Relaxed structures from a DFT study of interstitial Al in Y2O3 (Ia-3)

They can include metastable forms and reference structures, such as a clean host or a free molecule. Learned potentials proposed many of the starting structures, and made any amorphous part.

A periodic cell (AlO48Y32, charge +2, net moment 1 μB), relaxed in HSE06:
81
Lattice="0 0 -10.6087 0 10.6087 0 10.6087 0 0" pbc="T T T"
Y 2.658 8.274 -10.604
O 3.887 1.384 -9.593
O 6.777 3.927 -9.593
O 9.098 9.169 -9.569
O 1.429 6.714 -9.55
O 9.163 6.206 -9.251
O 6.767 1.082 -9.172
O 0.988 3.83 -9.244
O 6.298 6.782 -9.216
O 4.279 9.119 -9.235
O 3.887 4.243 -9.122
O 1.38 9.698 -9.06
O 9.996 1.126 -8.994
Y 5.323 2.709 -8.327
Y 10.43 7.707 -8.262
Al 0.372 0.027 -8.004
Y 3.249 0.009 -7.969
Y 2.296 5.312 -7.968
Y 8.162 10.566 -7.957
Y 7.583 5.381 -7.911
Y 10.555 2.857 -7.574
Y 5.28 7.902 -7.587
O 10.068 9.553 -6.978
O 1.366 0.996 -6.939
O 9.168 4.294 -6.774
O 3.868 6.348 -6.798
O 6.719 9.52 -6.753
O 4.29 1.493 -6.689
O 6.312 3.833 -6.693
O 1.042 6.766 -6.683
O 9.079 1.416 -6.372
O 1.452 3.903 -6.357
O 6.639 6.665 -6.266
O 3.849 9.226 -6.34
Y 2.675 2.325 -5.31
Y 7.897 3.01 -5.303
Y 5.22 5.278 -5.298
Y 10.538 5.356 -5.302
Y 2.61 7.63 -5.31
Y 7.863 8.157 -5.272
Y 5.309 10.592 -5.261
Y 10.517 0.093 -5.106
O 6.774 1.366 -4.253
O 3.749 3.899 -4.251
O 1.437 9.268 -4.251
O 9.064 6.668 -4.207
O 1.068 1.537 -3.95
O 9.523 3.804 -3.934
O 4.195 6.784 -3.919
O 6.308 9.087 -3.917
O 9.172 9.532 -3.862
O 3.914 1.037 -3.83
O 6.625 4.249 -3.81
O 1.338 6.357 -3.821
Y 5.261 2.664 -3.001
Y 10.586 7.913 -3.012
Y 2.954 5.3 -2.652
Y 8.249 5.282 -2.65
Y 2.338 10.596 -2.664
Y 7.553 10.581 -2.681
Y 10.599 2.681 -2.326
Y 5.263 7.922 -2.313
O 9.176 1.043 -1.499
O 1.365 4.223 -1.507
O 6.633 6.329 -1.492
O 3.917 9.557 -1.482
O 6.327 1.503 -1.401
O 4.217 3.8 -1.377
O 9.527 6.795 -1.405
O 1.066 9.048 -1.391
O 1.444 1.326 -1.079
O 9.105 3.896 -1.065
O 6.781 9.22 -1.068
O 3.762 6.681 -1.028
Y 10.522 10.489 -0.239
Y 7.847 2.357 -0.109
Y 10.598 5.306 -0.067
Y 5.313 10.589 -0.051
Y 2.619 2.962 0
Y 5.261 5.295 -0.002
Y 7.904 7.566 -0.017

A periodic cell (AlO48Y32, charge +1), relaxed in HSE06:
81
Lattice="0 0 -10.6087 0 10.6087 0 10.6087 0 0" pbc="T T T"
Y 5.365 0 -10.602
Y 7.864 7.504 -10.602
Y 2.673 3.061 -10.457
Al 0.988 0.988 -9.627
O 4.027 1.431 -9.623
O 6.824 3.932 -9.584
O 1.484 6.812 -9.54
O 8.982 9.114 -9.545
O 9.78 1.245 -9.45
O 1.165 9.78 -9.369
O 0.991 4.026 -9.183
O 6.295 6.771 -9.218
O 4.204 9.171 -9.211
O 6.813 1.074 -9.13
O 3.924 4.284 -9.086
O 9.226 6.355 -9.115
Y 5.38 2.675 -8.313
Y 10.57 7.966 -8.304
Y 3.06 0.158 -7.941
Y 7.624 5.306 -7.941
Y 2.301 5.379 -7.939
Y 8.343 10.591 -7.949
Y 0.157 2.673 -7.554
Y 5.286 7.977 -7.61
O 9.251 4.264 -6.8
O 3.931 6.378 -6.776
O 6.7 9.582 -6.815
O 4.284 1.529 -6.691
O 6.379 3.839 -6.683
O 1.031 6.823 -6.683
O 9.579 9.129 -6.658
O 1.431 0.991 -6.588
O 9.171 1.403 -6.41
O 6.792 6.704 -6.355
O 3.814 9.251 -6.35
O 1.528 3.924 -6.33
Y 5.29 0.002 -5.33
Y 7.977 3.004 -5.328
Y 0.002 5.285 -5.324
Y 5.312 5.312 -5.303
Y 2.674 7.623 -5.309
Y 7.942 8.296 -5.316
Y 0 0.012 -5.249
Y 2.675 2.301 -5.235
O 6.771 1.397 -4.319
O 9.106 6.652 -4.299
O 1.5 9.225 -4.259
O 3.839 3.931 -4.236
O 6.315 9.105 -3.962
O 9.581 3.799 -3.915
O 4.259 6.791 -3.911
O 3.932 1.031 -3.791
O 1.074 1.484 -3.802
O 6.704 4.259 -3.823
O 1.397 6.295 -3.843
O 9.221 9.542 -3.739
Y 0.013 7.864 -3.111
Y 5.305 2.673 -2.991
Y 7.503 0.013 -2.75
Y 8.296 5.298 -2.672
Y 3.004 5.286 -2.637
Y 2.31 10.57 -2.648
Y 10.591 2.665 -2.272
Y 5.298 7.941 -2.318
O 9.114 1.069 -1.633
O 6.652 6.315 -1.509
O 1.069 8.982 -1.5
O 3.956 9.579 -1.485
O 6.355 1.5 -1.389
O 4.265 3.814 -1.364
O 1.403 4.204 -1.443
O 9.542 6.875 -1.394
O 6.875 9.221 -1.072
O 9.129 3.956 -1.035
O 3.799 6.7 -1.033
O 1.246 1.165 -0.834
Y 10.084 10.084 -0.53
Y 7.966 2.31 -0.044
Y 5.285 5.29 -0.004
Y 0.013 5.365 -0.006
Y 2.665 8.342 -0.024

A periodic cell (AlO48Y32, net moment 1 μB), relaxed in HSE06:
81
Lattice="0 0 -10.6087 0 10.6087 0 10.6087 0 0" pbc="T T T"
Y 5.338 0 -10.602
Y 2.682 3.061 -10.453
Al 0.988 0.988 -9.626
O 4.021 1.446 -9.602
O 6.829 3.935 -9.586
O 1.488 6.802 -9.539
O 8.983 9.13 -9.521
O 9.778 1.293 -9.413
O 1.202 9.777 -9.321
O 1.013 4.021 -9.169
O 6.32 6.798 -9.245
O 4.194 9.176 -9.201
O 6.802 1.075 -9.126
O 3.938 4.3 -9.081
O 9.232 6.363 -9.137
Y 5.385 2.682 -8.31
Y 10.57 7.968 -8.315
Y 7.631 5.326 -7.964
Y 8.342 10.597 -7.956
Y 3.061 0.162 -7.933
Y 2.304 5.384 -7.933
Y 0.161 2.681 -7.553
Y 5.287 7.978 -7.622
O 9.252 4.281 -6.799
O 3.928 6.384 -6.772
O 6.694 9.585 -6.819
O 4.3 1.534 -6.676
O 6.385 3.843 -6.687
O 1.028 6.828 -6.68
O 9.585 9.133 -6.698
O 1.445 1.013 -6.593
O 9.176 1.413 -6.42
O 6.78 6.699 -6.377
O 1.534 3.938 -6.315
O 3.815 9.252 -6.333
Y 0 0.012 -5.276
Y 7.977 2.993 -5.327
Y 5.312 5.312 -5.302
Y 10.607 5.306 -5.307
Y 2.651 7.63 -5.289
Y 7.943 8.303 -5.344
Y 5.307 10.607 -5.309
Y 2.682 2.304 -5.23
O 6.798 1.369 -4.295
O 9.08 6.657 -4.3
O 1.477 9.232 -4.252
O 3.843 3.928 -4.23
O 6.314 9.08 -3.958
O 9.585 3.795 -3.921
O 4.238 6.78 -3.916
O 9.191 9.566 -3.912
O 3.935 1.028 -3.786
O 1.076 1.488 -3.813
O 6.698 4.238 -3.834
O 1.37 6.32 -3.816
Y 10.528 7.924 -3.056
Y 5.325 2.65 -2.984
Y 8.303 5.271 -2.672
Y 7.559 10.527 -2.691
Y 2.993 5.287 -2.637
Y 2.299 10.57 -2.646
Y 10.597 2.658 -2.273
Y 5.27 7.942 -2.312
O 9.13 1.093 -1.632
O 6.657 6.314 -1.534
O 1.093 8.982 -1.484
O 3.917 9.585 -1.482
O 6.363 1.477 -1.382
O 4.281 3.815 -1.362
O 1.413 4.194 -1.438
O 9.567 6.702 -1.424
O 9.133 3.917 -1.029
O 3.795 6.693 -1.029
O 6.702 9.19 -1.048
O 1.294 1.202 -0.837
Y 10.104 10.104 -0.511
Y 7.924 7.559 -0.087
Y 7.969 2.299 -0.044
Y 0.012 5.339 -0.006
Y 5.306 5.307 -0.007
Y 2.658 8.341 -0.017

A periodic cell (AlO48Y32, charge -1), relaxed in HSE06:
81
Lattice="0 0 -10.6087 0 10.6087 0 10.6087 0 0" pbc="T T T"
Y 2.637 2.983 -10.603
Y 5.243 5.33 -10.605
Y 2.636 8.369 -10.589
O 3.937 1.437 -9.625
O 6.757 3.951 -9.59
O 9.072 9.179 -9.623
O 1.425 6.784 -9.525
O 1.686 10.045 -9.376
O 9.461 1.678 -9.333
O 1.028 3.853 -9.241
O 6.336 6.767 -9.216
O 4.379 9.082 -9.24
O 6.699 1.043 -9.128
O 3.895 4.275 -9.118
O 9.176 6.273 -9.126
Y 5.342 2.681 -8.338
Y 10.455 7.849 -8.156
Y 2.257 5.303 -7.949
Y 7.572 5.281 -7.948
Y 3.422 10.598 -7.934
Y 8.366 10.576 -7.943
Al 0.827 10.382 -7.815
Y 10.543 2.668 -7.657
Y 5.344 7.923 -7.57
O 1.63 1.259 -7.134
O 9.189 4.258 -6.782
O 3.865 6.364 -6.811
O 6.675 9.566 -6.772
O 6.324 3.828 -6.687
O 0.948 6.651 -6.673
O 4.401 1.521 -6.643
O 9.308 8.848 -6.573
O 9.085 1.375 -6.29
O 1.456 3.906 -6.331
O 6.739 6.632 -6.326
O 3.991 9.21 -6.261
Y 2.52 7.739 -5.447
Y 5.373 0.004 -5.251
Y 2.653 2.292 -5.347
Y 7.923 2.999 -5.301
Y 5.217 5.303 -5.305
Y 10.588 5.256 -5.267
Y 7.849 8.197 -5.209
Y 10.499 10.455 -5.245
O 3.757 3.914 -4.268
O 6.804 1.396 -4.209
O 9.08 6.628 -4.203
O 1.441 9.207 -4.152
O 1.009 1.454 -4.024
O 9.505 3.788 -3.915
O 4.225 6.811 -3.938
O 6.313 9.139 -3.86
O 3.899 1.053 -3.811
O 6.621 4.265 -3.813
O 1.347 6.354 -3.826
O 9.19 9.495 -3.759
Y 5.261 2.659 -2.996
Y 10.591 7.913 -2.949
Y 2.963 5.338 -2.678
Y 2.276 0.005 -2.649
Y 8.249 5.284 -2.641
Y 7.6 10.607 -2.633
Y 10.596 2.659 -2.339
Y 5.245 7.956 -2.308
O 9.208 1.077 -1.54
O 1.361 4.28 -1.503
O 6.625 6.343 -1.497
O 3.901 9.579 -1.485
O 6.321 1.487 -1.407
O 4.229 3.832 -1.384
O 9.519 6.771 -1.363
O 0.995 9.116 -1.343
O 1.458 1.422 -1.11
O 9.114 3.94 -1.068
O 6.786 9.214 -1.056
O 3.753 6.709 -1.037
Y 5.352 0.01 -0.032
Y 10.534 0.049 -0.013
Y 7.913 2.357 -0.04
Y 10.596 5.316 -0.008
Y 7.922 7.582 -0.003

A periodic cell (AlO48Y32, charge +2, net moment 1 μB), relaxed in HSE06:
81
Lattice="0 0 -10.6087 0 10.6087 0 10.6087 0 0" pbc="T T T"
O 6.642 3.927 -9.665
O 3.85 1.367 -9.59
O 1.455 6.693 -9.57
O 9.08 9.179 -9.559
O 6.719 1.073 -9.174
O 1.046 3.829 -9.247
O 9.171 6.302 -9.153
O 6.312 6.761 -9.237
O 4.29 9.1 -9.241
O 3.87 4.248 -9.131
O 10.057 1.047 -8.96
O 1.364 9.605 -8.996
Y 10.558 7.74 -8.357
Y 5.28 2.693 -8.346
Y 8.161 0.026 -7.972
Y 7.584 5.21 -8.023
Y 2.299 5.282 -7.961
Y 3.25 10.586 -7.962
Al 0.368 10.575 -7.933
Y 10.429 2.892 -7.669
Y 5.323 7.883 -7.602
O 1.377 0.904 -6.878
O 9.996 9.473 -6.94
O 3.888 6.351 -6.807
O 6.767 9.51 -6.759
O 4.279 1.475 -6.695
O 6.299 3.808 -6.714
O 9.163 4.391 -6.677
O 0.989 6.768 -6.684
O 9.099 1.425 -6.362
O 1.431 3.883 -6.379
O 6.78 6.667 -6.338
O 3.886 9.212 -6.338
Y 5.313 0.004 -5.27
Y 2.659 2.323 -5.327
Y 7.905 3.031 -5.304
Y 5.265 5.3 -5.321
Y 10.601 5.287 -5.253
Y 2.623 7.633 -5.319
Y 7.845 8.235 -5.208
Y 10.525 0.107 -5.086
O 6.784 1.374 -4.256
O 3.766 3.912 -4.293
O 9.107 6.698 -4.255
O 1.446 9.269 -4.246
O 1.07 1.545 -3.932
O 9.531 3.798 -3.915
O 4.221 6.795 -3.944
O 6.328 9.094 -3.918
O 3.921 1.039 -3.838
O 6.635 4.268 -3.829
O 1.368 6.371 -3.815
O 9.18 9.551 -3.825
Y 5.272 2.674 -3.005
Y 10.602 7.911 -2.996
Y 2.958 5.294 -2.669
Y 8.252 5.31 -2.67
Y 2.342 10.607 -2.658
Y 7.556 0.016 -2.641
Y 10.589 2.681 -2.312
Y 5.266 7.929 -2.32
O 9.179 1.059 -1.461
O 1.341 4.237 -1.5
O 6.629 6.345 -1.512
O 3.917 9.558 -1.491
O 6.315 1.507 -1.401
O 4.197 3.808 -1.403
O 9.525 6.791 -1.387
O 1.071 9.056 -1.375
O 1.441 1.326 -1.07
O 9.07 3.925 -1.112
O 3.753 6.695 -1.069
O 6.779 9.229 -1.067
Y 10.523 10.496 -0.217
Y 5.312 0.004 -0.06
Y 7.877 2.434 -0.038
Y 2.615 2.965 -0.009
Y 10.539 5.238 -0.017
Y 5.225 5.312 -0.025
Y 7.899 7.581 -0.018
Y 2.677 8.268 -0.015

A periodic cell (AlO48Y32, charge +3), relaxed in DD-RSH-CAM:
81
Lattice="0 0 -10.6087 0 10.6087 0 10.6087 0 0" pbc="T T T"
O 3.868 1.378 -9.585
O 6.746 3.919 -9.597
O 1.46 6.71 -9.572
O 9.089 9.177 -9.557
O 6.754 1.095 -9.184
O 0.982 3.837 -9.235
O 9.174 6.277 -9.156
O 6.311 6.773 -9.224
O 4.273 9.117 -9.236
O 3.872 4.243 -9.135
O 10.022 1.091 -8.953
O 1.344 9.654 -9.016
Y 10.559 7.753 -8.369
Y 5.289 2.696 -8.335
Y 2.292 5.298 -7.965
Y 7.54 5.296 -7.965
Al 0.353 10.601 -7.965
Y 3.233 10.601 -7.965
Y 8.154 10.604 -7.964
Y 10.558 2.841 -7.562
Y 5.286 7.897 -7.594
O 10.02 9.502 -6.977
O 1.344 0.94 -6.912
O 9.174 4.318 -6.772
O 3.872 6.35 -6.794
O 4.271 1.478 -6.693
O 6.31 3.822 -6.705
O 0.98 6.758 -6.695
O 6.755 9.498 -6.748
O 9.09 1.418 -6.372
O 1.459 3.883 -6.359
O 6.747 6.676 -6.334
O 3.868 9.216 -6.344
Y 5.296 0.002 -5.272
Y 2.675 2.315 -5.298
Y 7.905 3.013 -5.302
Y 5.252 5.294 -5.306
Y 10.582 5.303 -5.266
Y 2.615 7.624 -5.314
Y 7.817 8.232 -5.193
Y 10.518 0.087 -5.095
O 6.766 1.371 -4.253
O 3.776 3.902 -4.273
O 9.095 6.687 -4.262
O 1.43 9.258 -4.242
O 1.062 1.531 -3.939
O 9.525 3.814 -3.921
O 4.212 6.784 -3.931
O 6.313 9.094 -3.911
O 3.912 1.044 -3.839
O 6.641 4.257 -3.827
O 1.357 6.358 -3.827
O 9.161 9.534 -3.846
Y 5.265 2.674 -3.014
Y 10.596 7.912 -3.008
Y 2.97 5.296 -2.661
Y 8.257 5.298 -2.661
Y 2.329 10.603 -2.66
Y 7.548 10.602 -2.661
Y 10.595 2.683 -2.314
Y 5.266 7.92 -2.306
O 9.161 1.06 -1.474
O 1.356 4.237 -1.493
O 6.641 6.337 -1.493
O 3.91 9.55 -1.484
O 6.314 1.501 -1.409
O 4.212 3.811 -1.389
O 9.526 6.78 -1.401
O 1.064 9.064 -1.382
O 1.428 1.337 -1.078
O 9.094 3.908 -1.06
O 6.766 9.225 -1.067
O 3.774 6.693 -1.049
Y 10.518 10.506 -0.225
Y 7.817 2.363 -0.126
Y 10.581 5.29 -0.054
Y 5.293 10.593 -0.052
Y 2.616 2.97 -0.008
Y 5.251 5.302 -0.015
Y 7.906 7.581 -0.021
Y 2.676 8.28 -0.021

A periodic cell (AlO48Y32, charge +2, net moment 1 μB), relaxed in DD-RSH-CAM:
81
Lattice="0 0 -10.6087 0 10.6087 0 10.6087 0 0" pbc="T T T"
Y 2.652 8.28 -10.604
O 3.899 1.388 -9.592
O 6.762 3.924 -9.598
O 9.1 9.165 -9.57
O 1.424 6.718 -9.548
O 9.16 6.213 -9.251
O 6.78 1.085 -9.179
O 0.991 3.837 -9.239
O 6.304 6.779 -9.209
O 4.279 9.122 -9.235
O 3.882 4.242 -9.13
O 1.391 9.713 -9.063
O 10.02 1.108 -8.973
Y 5.322 2.712 -8.332
Y 10.436 7.713 -8.268
Al 0.401 0.03 -8.006
Y 3.261 0.01 -7.97
Y 2.29 5.313 -7.967
Y 8.176 10.568 -7.955
Y 7.578 5.378 -7.911
Y 10.559 2.851 -7.567
Y 5.277 7.901 -7.582
O 10.094 9.574 -7.003
O 1.374 0.991 -6.943
O 9.166 4.288 -6.773
O 3.863 6.348 -6.793
O 4.289 1.49 -6.69
O 6.316 3.836 -6.699
O 1.046 6.758 -6.687
O 6.73 9.518 -6.748
O 9.086 1.419 -6.365
O 1.446 3.898 -6.359
O 6.63 6.665 -6.267
O 3.858 9.223 -6.343
Y 2.671 2.32 -5.308
Y 7.899 3.013 -5.302
Y 5.219 5.274 -5.3
Y 10.532 5.36 -5.304
Y 2.612 7.622 -5.31
Y 7.843 8.151 -5.254
Y 5.31 10.594 -5.263
Y 10.52 0.082 -5.113
O 3.752 3.891 -4.25
O 6.767 1.369 -4.249
O 9.064 6.67 -4.197
O 1.432 9.26 -4.244
O 1.064 1.525 -3.951
O 9.517 3.813 -3.929
O 4.193 6.773 -3.915
O 6.303 9.095 -3.91
O 9.169 9.528 -3.869
O 3.907 1.04 -3.838
O 6.625 4.244 -3.816
O 1.338 6.361 -3.827
Y 5.259 2.664 -3.006
Y 10.585 7.911 -3.008
Y 2.956 5.299 -2.653
Y 2.333 10.596 -2.665
Y 7.55 10.58 -2.682
Y 8.249 5.281 -2.648
Y 10.598 2.684 -2.326
Y 5.26 7.92 -2.308
O 9.17 1.047 -1.488
O 1.365 4.221 -1.499
O 6.632 6.333 -1.486
O 3.91 9.553 -1.474
O 6.321 1.494 -1.408
O 4.214 3.81 -1.382
O 9.524 6.783 -1.407
O 1.062 9.06 -1.39
O 1.438 1.334 -1.087
O 9.108 3.892 -1.068
O 6.772 9.217 -1.073
O 3.763 6.689 -1.03
Y 10.523 10.498 -0.231
Y 7.829 2.36 -0.123
Y 10.594 5.304 -0.062
Y 5.312 10.585 -0.051
Y 2.621 2.968 -0.002
Y 5.258 5.301 0
Y 7.906 7.563 -0.02

A periodic cell (AlO48Y32, charge +1), relaxed in DD-RSH-CAM:
81
Lattice="0 0 -10.6087 0 10.6087 0 10.6087 0 0" pbc="T T T"
Y 7.86 7.503 -10.604
Y 5.365 10.606 -10.601
Y 2.676 3.069 -10.453
Al 0.983 0.983 -9.631
O 4.039 1.438 -9.619
O 6.82 3.928 -9.578
O 8.988 9.106 -9.551
O 1.477 6.823 -9.54
O 9.791 1.232 -9.45
O 1.165 9.791 -9.382
O 0.996 4.039 -9.177
O 6.296 6.766 -9.216
O 4.197 9.178 -9.209
O 6.823 1.075 -9.137
O 3.919 4.282 -9.087
O 9.223 6.356 -9.123
Y 5.386 2.676 -8.32
Y 10.567 7.962 -8.311
Y 8.349 10.589 -7.953
Y 3.07 0.161 -7.939
Y 7.62 5.312 -7.941
Y 2.295 5.387 -7.938
Y 5.286 7.983 -7.607
Y 0.162 2.676 -7.545
O 9.246 4.266 -6.794
O 3.926 6.385 -6.769
O 6.706 9.581 -6.809
O 4.282 1.527 -6.695
O 6.385 3.845 -6.688
O 1.036 6.821 -6.686
O 9.579 9.134 -6.668
O 1.438 0.996 -6.576
O 9.178 1.405 -6.419
O 6.782 6.708 -6.358
O 1.528 3.919 -6.332
O 3.821 9.246 -6.348
Y 5.288 0.004 -5.331
Y 7.983 3.007 -5.328
Y 0.004 5.282 -5.327
Y 5.312 5.312 -5.302
Y 2.674 7.621 -5.302
Y 7.943 8.297 -5.321
Y 10.606 0.014 -5.25
Y 2.676 2.295 -5.228
O 6.767 1.399 -4.318
O 9.112 6.651 -4.298
O 1.491 9.223 -4.258
O 3.845 3.926 -4.229
O 6.317 9.112 -3.963
O 9.582 3.805 -3.908
O 4.257 6.782 -3.906
O 3.928 1.036 -3.794
O 1.075 1.477 -3.792
O 6.708 4.257 -3.833
O 1.399 6.296 -3.848
O 9.215 9.533 -3.756
Y 0.01 7.861 -3.11
Y 5.312 2.674 -2.994
Y 7.504 0.01 -2.753
Y 8.297 5.293 -2.672
Y 2.304 10.567 -2.652
Y 3.008 5.287 -2.631
Y 10.589 2.662 -2.265
Y 5.294 7.943 -2.317
O 9.107 1.063 -1.626
O 6.651 6.316 -1.503
O 1.063 8.989 -1.508
O 3.946 9.579 -1.48
O 6.356 1.492 -1.391
O 4.266 3.82 -1.369
O 1.405 4.197 -1.437
O 9.533 6.859 -1.399
O 6.859 9.215 -1.081
O 9.134 3.946 -1.036
O 3.806 6.706 -1.033
O 1.233 1.165 -0.823
Y 10.094 10.094 -0.52
Y 7.962 2.304 -0.047
Y 5.282 5.287 -0.002
Y 0.014 5.365 -0.008
Y 2.662 8.35 -0.025

A periodic cell (AlO48Y32, net moment 1 μB), relaxed in DD-RSH-CAM:
81
Lattice="0 0 -10.6087 0 10.6087 0 10.6087 0 0" pbc="T T T"
Y 2.685 3.067 -10.446
Al 0.983 0.984 -9.631
O 4.033 1.451 -9.597
O 6.822 3.931 -9.584
O 1.479 6.808 -9.539
O 8.993 9.129 -9.529
O 9.786 1.279 -9.417
O 1.197 9.786 -9.335
O 1.018 4.033 -9.163
O 6.325 6.792 -9.241
O 4.187 9.184 -9.199
O 6.808 1.075 -9.135
O 3.938 4.301 -9.089
O 9.225 6.364 -9.144
Y 5.389 2.683 -8.312
Y 10.564 7.963 -8.321
Y 7.628 5.325 -7.962
Y 8.346 10.594 -7.962
Y 3.066 0.169 -7.93
Y 2.302 5.388 -7.932
Y 5.288 7.978 -7.619
Y 0.168 2.684 -7.548
O 9.251 4.281 -6.786
O 3.926 6.388 -6.766
O 6.699 9.582 -6.814
O 4.301 1.526 -6.677
O 6.389 3.849 -6.689
O 1.03 6.821 -6.683
O 9.581 9.136 -6.709
O 1.451 1.018 -6.581
O 9.184 1.415 -6.426
O 6.775 6.702 -6.379
O 1.526 3.937 -6.314
O 3.827 9.251 -6.333
Y 0.004 0.005 -5.283
Y 5.312 -0.001 -5.306
Y 7.978 2.995 -5.326
Y -0.001 5.308 -5.302
Y 5.313 5.312 -5.302
Y 2.652 7.627 -5.29
Y 7.944 8.305 -5.343
Y 2.683 2.302 -5.226
O 6.792 1.373 -4.289
O 9.09 6.662 -4.294
O 1.471 9.225 -4.251
O 3.849 3.925 -4.226
O 6.32 9.089 -3.953
O 9.582 3.801 -3.915
O 4.236 6.774 -3.913
O 9.191 9.566 -3.927
O 3.931 1.03 -3.793
O 1.075 1.479 -3.806
O 6.702 4.236 -3.839
O 1.373 6.325 -3.823
Y 10.526 7.924 -3.053
Y 5.324 2.652 -2.987
Y 8.305 5.271 -2.671
Y 7.562 10.526 -2.691
Y 2.294 10.563 -2.651
Y 2.995 5.287 -2.637
Y 10.594 2.653 -2.268
Y 5.271 7.943 -2.31
O 9.129 1.086 -1.622
O 6.662 6.32 -1.525
O 1.086 8.993 -1.486
O 3.905 9.58 -1.478
O 6.363 1.47 -1.389
O 4.281 3.828 -1.363
O 1.415 4.188 -1.43
O 9.566 6.688 -1.424
O 9.136 3.905 -1.034
O 3.8 6.699 -1.032
O 6.687 9.19 -1.049
O 1.279 1.197 -0.828
Y 10.106 10.106 -0.509
Y 7.964 2.293 -0.051
Y 7.924 7.562 -0.089
Y 5.331 0.004 0
Y 0.005 5.331 -0.002
Y 5.308 5.312 -0.006
Y 2.652 8.346 -0.02

A periodic cell (AlO48Y32, charge -1), relaxed in DD-RSH-CAM:
81
Lattice="0 0 -10.6087 0 10.6087 0 10.6087 0 0" pbc="T T T"
Y 2.639 2.99 -10.605
Y 5.246 5.329 -10.607
Y 2.634 8.377 -10.586
O 3.947 1.444 -9.623
O 6.75 3.947 -9.587
O 9.079 9.171 -9.618
O 1.414 6.788 -9.519
O 1.686 10.049 -9.373
O 9.451 1.68 -9.334
O 1.031 3.861 -9.238
O 6.339 6.761 -9.213
O 4.38 9.097 -9.236
O 6.7 1.048 -9.138
O 3.894 4.275 -9.128
O 9.169 6.275 -9.128
Y 5.344 2.682 -8.34
Y 10.446 7.838 -8.145
Y 2.256 5.304 -7.948
Y 7.568 5.279 -7.948
Y 3.425 10.603 -7.94
Y 8.368 10.576 -7.943
Al 0.839 10.386 -7.821
Y 10.544 2.663 -7.658
Y 5.342 7.925 -7.57
O 1.627 1.252 -7.135
O 9.187 4.252 -6.778
O 3.863 6.365 -6.801
O 6.677 9.561 -6.764
O 4.399 1.511 -6.651
O 6.327 3.833 -6.69
O 0.949 6.64 -6.672
O 9.301 8.851 -6.573
O 9.09 1.377 -6.291
O 1.448 3.899 -6.336
O 6.732 6.637 -6.33
O 3.997 9.21 -6.271
Y 2.651 2.288 -5.351
Y 2.522 7.738 -5.446
Y 5.371 0 -5.254
Y 7.925 2.999 -5.3
Y 5.222 5.304 -5.302
Y 10.589 5.253 -5.267
Y 7.851 8.2 -5.213
Y 10.496 10.451 -5.241
O 3.765 3.91 -4.27
O 6.796 1.395 -4.21
O 9.087 6.631 -4.2
O 1.432 9.203 -4.145
O 1.011 1.444 -4.021
O 9.504 3.794 -3.911
O 4.228 6.799 -3.929
O 6.317 9.143 -3.86
O 3.896 1.056 -3.82
O 6.628 4.258 -3.819
O 1.348 6.356 -3.83
O 9.188 9.493 -3.766
Y 5.262 2.659 -3.002
Y 10.591 7.912 -2.947
Y 2.273 0.006 -2.65
Y 2.966 5.337 -2.678
Y 8.254 5.285 -2.643
Y 7.598 10.607 -2.634
Y 10.593 2.66 -2.334
Y 5.249 7.956 -2.304
O 9.205 1.077 -1.532
O 1.362 4.279 -1.495
O 6.631 6.347 -1.49
O 3.898 9.576 -1.48
O 6.325 1.481 -1.412
O 4.228 3.839 -1.39
O 9.517 6.763 -1.364
O 0.999 9.127 -1.345
O 1.451 1.427 -1.114
O 9.117 3.938 -1.072
O 6.778 9.214 -1.058
O 3.762 6.715 -1.038
Y 5.352 0.015 -0.034
Y 10.537 0.053 -0.007
Y 7.914 2.356 -0.039
Y 10.592 5.315 -0.006
Y 7.922 7.582 -0.003

A periodic cell (AlO48Y32, charge +2, net moment 1 μB), relaxed in DD-RSH-CAM:
81
Lattice="0 0 -10.6087 0 10.6087 0 10.6087 0 0" pbc="T T T"
O 6.632 3.928 -9.664
O 3.861 1.372 -9.587
O 1.451 6.697 -9.572
O 9.089 9.175 -9.566
O 6.734 1.077 -9.181
O 1.05 3.835 -9.244
O 9.168 6.308 -9.155
O 6.319 6.758 -9.231
O 4.29 9.102 -9.239
O 3.865 4.247 -9.138
O 1.375 9.61 -8.99
O 10.094 1.024 -8.928
Y 10.563 7.746 -8.365
Y 5.279 2.693 -8.348
Y 8.179 0.023 -7.974
Y 7.583 5.214 -8.02
Y 2.289 5.282 -7.964
Y 3.262 10.585 -7.961
Al 0.403 10.568 -7.928
Y 10.438 2.881 -7.661
Y 5.324 7.882 -7.596
O 10.027 9.489 -6.961
O 1.39 0.885 -6.872
O 3.883 6.351 -6.801
O 6.782 9.509 -6.751
O 4.279 1.474 -6.694
O 6.307 3.813 -6.721
O 9.162 4.381 -6.678
O 0.994 6.761 -6.69
O 9.101 1.429 -6.361
O 1.426 3.877 -6.382
O 6.763 6.669 -6.333
O 3.899 9.207 -6.339
Y 5.311 0.009 -5.271
Y 2.654 2.316 -5.326
Y 7.911 3.029 -5.301
Y 5.261 5.294 -5.322
Y 10.596 5.292 -5.261
Y 2.624 7.627 -5.317
Y 7.828 8.232 -5.199
Y 10.525 0.096 -5.091
O 3.766 3.905 -4.29
O 9.109 6.702 -4.252
O 6.773 1.377 -4.248
O 1.439 9.26 -4.234
O 1.066 1.535 -3.932
O 9.528 3.814 -3.914
O 4.217 6.783 -3.94
O 6.323 9.1 -3.914
O 3.913 1.044 -3.846
O 6.634 4.26 -3.836
O 1.368 6.373 -3.821
O 9.17 9.545 -3.835
Y 5.264 2.674 -3.011
Y 10.6 7.91 -2.994
Y 2.959 5.296 -2.667
Y 8.25 5.313 -2.672
Y 2.336 10.606 -2.659
Y 7.553 0.015 -2.64
Y 10.586 2.684 -2.314
Y 5.261 7.93 -2.316
O 9.17 1.066 -1.454
O 1.34 4.233 -1.494
O 6.627 6.352 -1.506
O 3.911 9.554 -1.483
O 6.307 1.5 -1.409
O 4.195 3.821 -1.406
O 9.52 6.778 -1.392
O 1.066 9.07 -1.372
O 1.435 1.334 -1.08
O 9.065 3.923 -1.125
O 3.754 6.705 -1.07
O 6.768 9.226 -1.073
Y 10.523 10.513 -0.208
Y 5.311 0.001 -0.056
Y 7.85 2.442 -0.063
Y 2.615 2.971 -0.011
Y 10.533 5.233 -0.015
Y 5.223 5.319 -0.022
Y 7.903 7.583 -0.02
Y 2.672 8.277 -0.015
